Relaxed structures: Mo2SSe2Te

One point defect at a time was put into Mo2SSe2Te: Te-on-Mo antisite (next to 3 S and 3 Se); Te interstitial. The perfect cell has 24 atoms. Its lattice was held, and the atoms relaxed.

A neutral Te-on-Mo antisite (next to 3 S and 3 Se) in Mo2SSe2Te (P3m1), 24-atom cell, relaxed in PBE+D3(BJ) (VASP):
{"group": "P3m1", "cell": {"a": 6.593, "c": 12.818}, "sites": [["Mo", "1c", "2/3", "1/3", 0.7355], ["Mo", "3d", 0.005, 0.5025, 0.2614], ["Mo", "3d", 0.1667, 0.3335, 0.7356], ["S", "1c", "2/3", "1/3", 0.3752], ["S", "3d", 0.1791, 0.3581, 0.3847], ["Se", "1a", 0, 0, 0.6069], ["Se", "1c", "2/3", "1/3", 0.1321], ["Se", "3d", 0.0001, 0.5, 0.6068], ["Se", "3d", 0.1764, 0.3528, 0.1257], ["Te", "1a", 0, 0, 0.2675], ["Te", "1a", 0, 0, 0.8851], ["Te", "3d", 0.5002, 0.0004, 0.8851]]}

A neutral Te interstitial in Mo2SSe2Te (P3m1), 24-atom cell, relaxed in PBE+D3(BJ) (VASP):
25
Lattice="0 5.7093 3.2963 0 -5.7093 3.2963 12.818 0 0" pbc="T T T"
Te 10.755 1.293 0.79
Se 2.066 -0.563 0.95
S 5.243 -0.49 0.927
Se 7.616 1.334 0.861
Se 0.193 1.727 1.541
Se 7.546 -1.53 2.492
Te 11.177 -1.525 2.501
Se 7.532 4.159 2.525
Te 11.148 4.196 2.499
S 5.243 -3.405 2.61
Se 2.066 -3.349 2.559
Mo 9.175 0.33 2.592
Mo 3.756 0.404 2.578
S 5.234 2.321 2.57
Se 2.251 2.379 2.67
Se 7.532 1.363 4.139
Mo 3.756 -2.423 4.21
Mo 9.175 -2.373 4.153
Te 1.785 -0.529 4.226
S 5.189 -0.52 4.242
Te 11.148 1.323 4.158
Mo 9.217 3.237 4.157
Mo 3.83 3.31 4.283
Mo 9.131 0.316 5.69
Mo 3.716 0.434 5.893
